Relaxed structures: Ta3B4

In Ta3B4, one Ta atom in 15 (7-fold site) was replaced by Fe or Sr. All runs used one cell of 35 atoms, in which the atoms and the lattice relaxed.

Fe substituting for Ta (7-fold site) in Ta3B4 (Immm), 1 in 15, spin-polarized, relaxed in r2SCAN:
35
Lattice="-6.2323 3.2803 0 3.1162 6.5607 0 4.6743 1.6402 -6.9827" pbc="T T T"
Ta 1.557 4.914 -6.973
Ta 1.559 8.207 -6.973
B 3.116 3.253 -6.064
B -0.01 6.56 -6.081
B 3.126 6.561 -6.081
B 6.233 6.588 -6.064
B 3.116 9.841 -6.084
B 1.574 3.263 -5.112
B -1.578 6.543 -5.115
B 1.558 6.561 -5.122
B 4.694 6.578 -5.115
B 1.543 9.858 -5.112
Fe 3.116 1.64 -4.451
Ta -0.01 4.919 -4.396
Ta 3.119 4.927 -4.397
Ta -0.003 8.194 -4.397
Ta 3.127 8.203 -4.396
Ta -1.575 3.293 -2.601
Ta 1.575 3.268 -2.601
Ta -1.572 6.544 -2.598
Ta 1.558 6.561 -2.586
Ta -1.544 9.857 -2.598
B -0.006 1.647 -1.868
B 0.006 4.913 -1.868
B 3.123 4.928 -1.873
B -0.007 8.193 -1.873
B -3.116 4.921 -1.818
B -1.56 1.645 -0.898
B -4.673 4.921 -0.892
B -1.56 4.92 -0.892
B 1.56 4.916 -0.898
B -1.558 8.201 -0.906
Ta 0 3.28 -0.002
Ta 0.006 6.56 0.001
Ta 3.11 6.562 0.001

Fe substituting for Ta (7-fold site) in Ta3B4 (Immm), 1 in 15, spin-polarized, relaxed in PBEsol:
35
Lattice="-6.2091 3.2583 0 3.1041 6.5157 0 4.6566 1.6287 -6.9683" pbc="T T T"
Ta 1.551 4.879 -6.951
Ta 4.656 4.887 -6.963
Ta 1.553 8.153 -6.951
B 3.104 3.226 -6.051
B -0.012 6.514 -6.061
B 3.116 6.518 -6.061
B 6.209 6.548 -6.051
B 3.104 9.774 -6.067
B 1.571 3.235 -5.093
B -1.576 6.489 -5.096
B 1.552 6.516 -5.107
B 4.679 6.542 -5.096
B 1.533 9.797 -5.093
Fe 3.104 1.629 -4.533
Ta -0.014 4.883 -4.38
Ta 3.11 4.892 -4.383
Ta -0.006 8.14 -4.383
Ta 3.118 8.149 -4.38
Ta 1.571 3.242 -2.597
Ta -1.571 3.274 -2.597
Ta -1.576 6.493 -2.6
Ta 1.552 6.516 -2.586
Ta -1.529 9.796 -2.6
B -0.005 1.636 -1.864
B 0.004 4.88 -1.864
B 3.112 4.896 -1.87
B -0.008 8.136 -1.87
B -3.105 4.887 -1.798
B -1.554 1.634 -0.896
B -4.655 4.888 -0.886
B -1.554 4.886 -0.886
B 1.554 4.882 -0.896
B -1.553 8.145 -0.907
Ta 0.003 6.515 -0.006
Ta 3.101 6.517 -0.006

Sr substituting for Ta (7-fold site) in Ta3B4 (Immm), 1 in 15, relaxed in r2SCAN:
35
Lattice="-6.2817 3.3285 0 3.1398 6.6548 0 4.7108 1.6632 -7.0946" pbc="T T T"
Ta 1.562 5.004 -7.092
Ta 1.577 8.306 -7.092
B 3.138 3.373 -6.216
B 3.143 6.647 -6.185
B 6.283 6.608 -6.216
B -0.004 6.663 -6.185
B 3.139 9.982 -6.2
B 1.54 3.379 -5.277
B 4.688 6.594 -5.28
B -1.549 6.716 -5.28
B 1.599 9.931 -5.277
B 1.569 6.655 -5.218
Ta 0.017 4.999 -4.473
Ta 3.132 5.009 -4.468
Ta 0.006 8.301 -4.468
Ta 3.122 8.311 -4.473
Sr 3.14 1.663 -4.364
Ta -1.555 3.304 -2.591
Ta 1.554 3.352 -2.591
Ta -1.542 6.681 -2.578
Ta 1.569 6.655 -2.614
Ta -1.601 9.958 -2.578
B -0.007 1.671 -1.895
B 0.006 4.985 -1.895
B 3.144 4.994 -1.887
B -0.005 8.316 -1.887
B -3.141 4.992 -1.755
B -1.577 1.67 -0.918
B -4.719 5 -0.896
B -1.564 4.983 -0.896
B 1.576 4.985 -0.918
B -1.571 8.319 -0.91
Ta -0.002 0.01 -0.009
Ta 0 3.328 -0.019
Ta 0.001 6.645 -0.009

Sr substituting for Ta (7-fold site) in Ta3B4 (Immm), 1 in 15, relaxed in PBEsol:
35
Lattice="-6.2623 3.311 0 3.1305 6.6207 0 4.6964 1.6549 -7.0655" pbc="T T T"
Ta 1.558 4.977 -7.064
Ta 1.572 8.265 -7.064
B 3.128 3.354 -6.187
B -0.003 6.628 -6.158
B 3.133 6.614 -6.158
B 6.264 6.577 -6.187
B 3.13 9.931 -6.172
B 4.675 6.563 -5.251
B -1.545 6.679 -5.251
B 1.537 3.359 -5.248
B 1.565 6.621 -5.194
B 1.593 9.882 -5.248
Ta 0.018 4.973 -4.453
Ta 3.112 8.269 -4.453
Ta 3.124 4.983 -4.448
Ta 0.006 8.259 -4.448
Sr 3.131 1.655 -4.348
Ta -1.551 3.288 -2.586
Ta 1.551 3.333 -2.586
Ta -1.539 6.644 -2.573
Ta 1.565 6.621 -2.606
Ta -1.594 9.909 -2.573
B -0.006 1.662 -1.89
B 0.005 4.959 -1.89
B 3.134 4.967 -1.883
B -0.004 8.275 -1.883
B -3.131 4.966 -1.752
B -1.572 1.661 -0.915
B -4.705 4.974 -0.895
B -1.558 4.958 -0.895
B 1.571 4.96 -0.915
B -1.566 8.276 -0.908
Ta -0.002 0.01 -0.007
Ta 0 3.31 -0.017
Ta 0.002 6.611 -0.007
